Relaxed structures: Y2HfGeO7

In Y2HfGeO7 at 5 GPa, every Y atom was replaced by Sc or La. Each began in the structure of Y2HfGeO7, and the atoms and the lattice relaxed at 5 GPa within its symmetry.

Y2HfGeO7 (Cm), at 5 GPa, relaxed in PBE:
{"group": "Cm", "cell": {"a": 25.833, "b": 3.606, "c": 5.82, "beta": 94.88}, "sites": [["Ge", "2a", 0.34, 0.5, 0.2749], ["Ge", "2a", 0.4289, 0.5, 0.7639], ["Hf", "2a", 0.0703, 0, 0.3016], ["Hf", "2a", 0.1612, 0, 0.7957], ["O", "2a", 0.0184, 0, 0.5579], ["O", "2a", 0.0392, 0.5, 0.2251], ["O", "2a", 0.0837, 0, 0.9654], ["O", "2a", 0.1289, 0.5, 0.7462], ["O", "2a", 0.1405, 0, 0.4228], ["O", "2a", 0.2028, 0, 0.1006], ["O", "2a", 0.2282, 0, 0.6317], ["O", "2a", 0.2838, 0.5, 0.0591], ["O", "2a", 0.3007, 0.5, 0.5133], ["O", "2a", 0.3586, 0, 0.2044], ["O", "2a", 0.3678, 0.5, 0.8682], ["O", "2a", 0.4101, 0.5, 0.4331], ["O", "2a", 0.4499, 0, 0.7063], ["O", "2a", 0.4707, 0.5, 0.0355], ["Y", "2a", 0.0402, 0.5, 0.8266], ["Y", "2a", 0.2175, 0.5, 0.3357], ["Y", "2a", 0.3056, 0, 0.8211], ["Y", "2a", 0.453, 0, 0.3021]]}

Sc2HfGeO7 (Cm), at 5 GPa, relaxed in PBE:
{"group": "Cm", "cell": {"a": 25.802, "b": 3.319, "c": 6.015, "beta": 102.16}, "sites": [["Ge", "2a", 0.0705, 0, 0.2149], ["Ge", "2a", 0.1655, 0, 0.7493], ["Hf", "2a", 0.3271, 0.5, 0.1841], ["Hf", "2a", 0.432, 0.5, 0.6952], ["O", "2a", 0.0375, 0.5, 0.2545], ["O", "2a", 0.0491, 0, 0.902], ["O", "2a", 0.0895, 0, 0.5452], ["O", "2a", 0.1371, 0, 0.2017], ["O", "2a", 0.1401, 0.5, 0.8266], ["O", "2a", 0.2078, 0, 0.5535], ["O", "2a", 0.2149, 0, 0.0181], ["O", "2a", 0.2679, 0.5, 0.3533], ["O", "2a", 0.295, 0.5, 0.8507], ["O", "2a", 0.3569, 0.5, 0.5653], ["O", "2a", 0.3687, 0, 0.2336], ["O", "2a", 0.4177, 0.5, 0.0193], ["O", "2a", 0.4696, 0, 0.8104], ["O", "2a", 0.4736, 0.5, 0.4387], ["Sc", "2a", 0.0496, 0.5, 0.6815], ["Sc", "2a", 0.1898, 0.5, 0.1998], ["Sc", "2a", 0.2888, 0, 0.6309], ["Sc", "2a", 0.4512, 0, 0.1801]]}

La2HfGeO7 (Cm), at 5 GPa, relaxed in PBE:
{"group": "Cm", "cell": {"a": 26.04, "b": 3.95, "c": 5.673, "beta": 93.23}, "sites": [["Ge", "2a", 0.3388, 0.5, 0.293], ["Ge", "2a", 0.4423, 0.5, 0.7212], ["Hf", "2a", 0.0537, 0, 0.25], ["Hf", "2a", 0.1645, 0, 0.8201], ["La", "2a", 0.0535, 0.5, 0.7236], ["La", "2a", 0.2147, 0.5, 0.3645], ["La", "2a", 0.3122, 0, 0.8185], ["La", "2a", 0.4399, 0, 0.1824], ["O", "2a", 0.0029, 0, 0.5521], ["O", "2a", 0.038, 0.5, 0.2659], ["O", "2a", 0.0895, 0, 0.9526], ["O", "2a", 0.108, 0, 0.5024], ["O", "2a", 0.1534, 0.5, 0.7582], ["O", "2a", 0.1983, 0, 0.1403], ["O", "2a", 0.2277, 0, 0.6293], ["O", "2a", 0.2874, 0.5, 0.0648], ["O", "2a", 0.302, 0.5, 0.5477], ["O", "2a", 0.3474, 0, 0.2443], ["O", "2a", 0.3859, 0.5, 0.9063], ["O", "2a", 0.4066, 0.5, 0.409], ["O", "2a", 0.4487, 0, 0.7289], ["O", "2a", 0.4848, 0.5, 0.0159]]}
